Magnetic moments of TiCrNi2C2 (P-62m)

The starting structure is that of TiCrIr2B2 (P-62m), with Ir replaced by Ni, and B replaced by C.

VASP relaxed the atoms and the lattice in PBE, with PBE PAW potentials (C, Ti_pv, Cr_pv, Ni_pv), a 520 eV cutoff, Gaussian smearing of 0.1 eV and 4×4×8 k-points along the computed cell's own vectors. The spins are collinear and spin–orbit coupling is left out, so no moment has an orbital part. An atom's moment is the part within a sphere round it, so the atoms' moments needn't add up to the cell's. In a test, such moments on V to Ni lay typically 0.2 to 0.4 μB from measured ordered moments. In a test, a search of spin orders like the one below ended with antiparallel spins for three in four known antiferromagnets, and with parallel ones for seven in eight ferromagnets.

Computing times, on virtual CPUs of a shared server
Method | k-points | Work | Runs | Total CPU time
PBE (VASP) | 4×4×8 | 1 cell of 18 atoms, relaxed | 4 | 2.5 h
A total includes any relaxation, mostly from another method's geometry, and further runs for band edges, spin states, other properties or references, whose cells and meshes can differ.

The PBE formation energy is against the pure elements, each relaxed by the same method, and has no fitted corrections. In a test on known compounds, such values lay typically 0.05 eV per atom from measured enthalpies, and over 0.18 in one case of ten.

Property | Method and value
Net spin moment of the 18-atom cell | PBE gives 2.85 μB
Formation energy | PBE gives 0.023 eV/atom
Volume | PBE gives 9.37 Å³ per atom

In PBE the state given has parallel spins, and no gap or one of under 0.1 eV. Its spins started with sizes of 3 μB on Cr and 1.5 μB on Ni. The crystal was first relaxed from a start with parallel spins, and one other pattern of signs was then tried at that geometry. The first state is the one given. The other had antiparallel spins that don't cancel, with a net moment of 1.39 μB for this cell, and lay 15 meV per atom of Cr above it. An order that wasn't tried may lie lower. The relaxation kept the symmetry of the atoms and their starting spins. Any distortions of under 0.02 Å were then averaged out.

As the formation energy is positive, the crystal is unstable against its elements in this method.

The crystal is hexagonal (P-62m). Its 18-atom cell in JSON:
{"lattice_angstrom": [[7.7645, 0.0, 0.0], [-3.8822, 6.7242, 0.0], [0.0, 0.0, 3.2318]], "species": ["C", "C", "C", "C", "C", "C", "Ti", "Ti", "Ti", "Cr", "Cr", "Cr", "Ni", "Ni", "Ni", "Ni", "Ni", "Ni"], "fractional": [[0.0, 0.0, 0.5], [0.0, 0.2071, 0.5], [0.2071, 0.0, 0.5], [0.7929, 0.7929, 0.5], [0.6667, 0.3333, 0.0], [0.3333, 0.6667, 0.0], [0.0, 0.4227, 0.0], [0.4227, 0.0, 0.0], [0.5773, 0.5773, 0.0], [0.8166, 0.0, 0.0], [0.1834, 0.1834, 0.0], [0.0, 0.8166, 0.0], [0.7235, 0.1824, 0.5], [0.4589, 0.2765, 0.5], [0.8176, 0.5411, 0.5], [0.2765, 0.4589, 0.5], [0.5411, 0.8176, 0.5], [0.1824, 0.7235, 0.5]]}

Spin moments in μB, in the same order of atoms:
PBE: −0.04 −0.01 −0.01 −0.01 0.01 0.01 −0.04 −0.04 −0.04 0.93 0.93 0.93 0.03 0.03 0.03 0.03 0.03 0.03